Relaxed structures: BaSnO3

In BaSnO3, one Ba atom in 8 was replaced by K or Sr. All runs used one cell of 40 atoms, in which the atoms and the lattice relaxed.

K substituting for Ba in BaSnO3 (Pm-3m), 1 in 8, relaxed in PBE (Quantum ESPRESSO):
{"group": "Pm-3m", "cell": {"a": 8.359}, "sites": [["Ba", "1a", 0, 0, 0], ["Ba", "3c", 0, 0.5, 0.5], ["Ba", "3d", 0, 0, 0.5], ["K", "1b", 0.5, 0.5, 0.5], ["O", "12i", 0, 0.2493, 0.2493], ["O", "12j", 0.2452, 0.2452, 0.5], ["Sn", "8g", 0.2513, 0.2513, 0.2513]]}

Sr substituting for Ba in BaSnO3 (Pm-3m), 1 in 8, relaxed in PBE (Quantum ESPRESSO):
{"group": "Pm-3m", "cell": {"a": 8.345}, "sites": [["Ba", "1a", 0, 0, 0], ["Ba", "3c", 0, 0.5, 0.5], ["Ba", "3d", 0, 0, 0.5], ["O", "12i", 0, 0.2506, 0.2506], ["O", "12j", 0.253, 0.253, 0.5], ["Sn", "8g", 0.2508, 0.2508, 0.2508], ["Sr", "1b", 0.5, 0.5, 0.5]]}
